Computed properties of Hf4S4Se3Te (P3m1)

The starting structure is that of HfSe2 (P-3m1), with 1/2 of the Se replaced by S and 1/8 of the Se replaced by Te in one ordered arrangement.

How was it computed?
We optimised the atoms and lattice with plane-wave r2SCAN+D3(BJ) in VASP, keeping the symmetry. For comparison we relaxed it with rev-vdW-DF2 (Quantum ESPRESSO) and LDA (VASP).

Computing times, on virtual CPUs of a shared Intel Xeon server
Method | k-points | One run
r2SCAN+D3(BJ) (VASP) | 9×9×1 | not given
r2SCAN+D3(BJ) (GPAW) | 9×9×1 | 17 min on 8 CPUs
rev-vdW-DF2 (Quantum ESPRESSO) | 9×9×1 | not given
LDA (VASP) | 9×9×1 | not given
mBEEF (VASP) | 9×9×1 | not given
r2SCAN+rVV10 (VASP) | 9×9×1 | not given
HSE06+D3(BJ) (VASP) | 5×5×1 | not given
One run is the wall time to compute the 12-atom cell from scratch, at fixed geometry with those k-points, plus any analysis of its bands, orbitals and charges, which differs between methods.

The formation energy's elemental references include the S8 molecule. The density of states is a broadened average over interpolated bands, and can be 20% or more from the value at the Fermi level itself.

Where are the atoms?
data_Hf4S4Se3Te
_symmetry_space_group_name_H-M 'P3m1'
_symmetry_Int_Tables_number 156
_cell_length_a 3.702
_cell_length_b 3.702
_cell_length_c 24.502
_cell_angle_alpha 90
_cell_angle_beta 90
_cell_angle_gamma 120
loop_
_atom_site_label
_atom_site_fract_x
_atom_site_fract_y
_atom_site_fract_z
S1 0.6667 0.3333 0.3036
S2 0 0 0.698
S3 0 0 0.9349
S4 0.6667 0.3333 0.812
Se1 0 0 0.1824
Se2 0.6667 0.3333 0.0559
Se3 0.6667 0.3333 0.574
Te1 0 0 0.4343
Hf1 0.3333 0.6667 0.9909
Hf2 0.3333 0.6667 0.2474
Hf3 0.3333 0.6667 0.5117
Hf4 0.3333 0.6667 0.7551

What does the calculation predict?
Property | r2SCAN+D3(BJ) | rev-vdW-DF2 | LDA
Formation energy (eV/atom) | −1.643 | −1.464 | −1.446
Volume per atom (Å³) | 24.23 | 24.05 | 22.49
Density of states within 0.4 eV of E_F (states/eV per atom) | 0.18 | 0.19 | 0.19

It has no band gap in r2SCAN+D3(BJ), and the states at the Fermi level are mainly Hf d.